Relaxed structures: La2LuAlO6

In La2LuAlO6, every Lu atom was replaced by Sc or Y. Each began in the structure of La2LuAlO6, and the atoms and the lattice relaxed within its symmetry.

La2LuAlO6 (R-3), relaxed in LDA (VASP):
{"group": "R-3", "cell": {"a": 5.639, "c": 13.376}, "sites": [["Al", "3b", 0, 0, 0.5], ["La", "6c", 0, 0, 0.2553], ["Lu", "3a", 0, 0, 0], ["O", "18f", 0.027, 0.4325, 0.2477]]}

La2LuAlO6 (R-3), relaxed in PBEsol (CP2K):
{"group": "R-3", "cell": {"a": 5.696, "c": 13.56}, "sites": [["Al", "3b", 0, 0, 0.5], ["La", "6c", 0, 0, 0.2552], ["Lu", "3a", 0, 0, 0], ["O", "18f", 0.0255, 0.4329, 0.2478]]}

La2ScAlO6 (R-3), relaxed in PBEsol (CP2K):
{"group": "R-3", "cell": {"a": 5.575, "c": 13.408}, "sites": [["Al", "3b", 0, 0, 0.5], ["La", "6c", 0, 0, 0.2518], ["O", "18f", 0.015, 0.441, 0.2479], ["Sc", "3a", 0, 0, 0]]}

La2YAlO6 (R-3), relaxed in LDA (VASP):
{"group": "R-3", "cell": {"a": 5.697, "c": 13.401}, "sites": [["Al", "3b", 0, 0, 0.5], ["La", "6c", 0, 0, 0.2578], ["O", "18f", 0.0323, 0.4298, 0.2482], ["Y", "3a", 0, 0, 0]]}

La2YAlO6 (R-3), relaxed in PBEsol (CP2K):
{"group": "R-3", "cell": {"a": 5.762, "c": 13.601}, "sites": [["Al", "3b", 0, 0, 0.5], ["La", "6c", 0, 0, 0.2582], ["O", "18f", 0.0313, 0.4297, 0.2484], ["Y", "3a", 0, 0, 0]]}

La2ScAlO6 (R-3), held on the lattice of La2LuAlO6, relaxed in LDA (VASP):
{"group": "R-3", "cell": {"a": 5.639, "c": 13.376}, "sites": [["Al", "3b", 0, 0, 0.5], ["La", "6c", 0, 0, 0.2539], ["O", "18f", 0.0173, 0.4371, 0.2485], ["Sc", "3a", 0, 0, 0]]}

La2ScAlO6 (R-3), held on the lattice of La2LuAlO6, relaxed in PBEsol (CP2K):
{"group": "R-3", "cell": {"a": 5.696, "c": 13.561}, "sites": [["Al", "3b", 0, 0, 0.5], ["La", "6c", 0, 0, 0.2538], ["O", "18f", 0.0162, 0.4368, 0.2487], ["Sc", "3a", 0, 0, 0]]}
